Relaxed structures: Ba2ZrTiO6

Hydrostatic pressure was applied to Ba2ZrTiO6. The atoms and the lattice relaxed at each pressure.

Ba2ZrTiO6 (P4/mmm), at 2.5 GPa, relaxed in PBE (VASP):
{"group": "P4/mmm", "cell": {"a": 4.131, "c": 8.192}, "sites": [["Ba", "2h", 0.5, 0.5, 0.2603], ["O", "2e", 0, 0.5, 0.5], ["O", "2f", 0, 0.5, 0], ["O", "2g", 0, 0, 0.2615], ["Ti", "1b", 0, 0, 0.5], ["Zr", "1a", 0, 0, 0]]}

Ba2ZrTiO6 (P4/mmm), at 5 GPa, relaxed in PBE (VASP):
{"group": "P4/mmm", "cell": {"a": 4.111, "c": 8.153}, "sites": [["Ba", "2h", 0.5, 0.5, 0.26], ["O", "2e", 0, 0.5, 0.5], ["O", "2f", 0, 0.5, 0], ["O", "2g", 0, 0, 0.2614], ["Ti", "1b", 0, 0, 0.5], ["Zr", "1a", 0, 0, 0]]}

Ba2ZrTiO6 (P4/mmm), at 10 GPa, relaxed in PBE (VASP):
{"group": "P4/mmm", "cell": {"a": 4.074, "c": 8.081}, "sites": [["Ba", "2h", 0.5, 0.5, 0.2595], ["O", "2e", 0, 0.5, 0.5], ["O", "2f", 0, 0.5, 0], ["O", "2g", 0, 0, 0.2612], ["Ti", "1b", 0, 0, 0.5], ["Zr", "1a", 0, 0, 0]]}
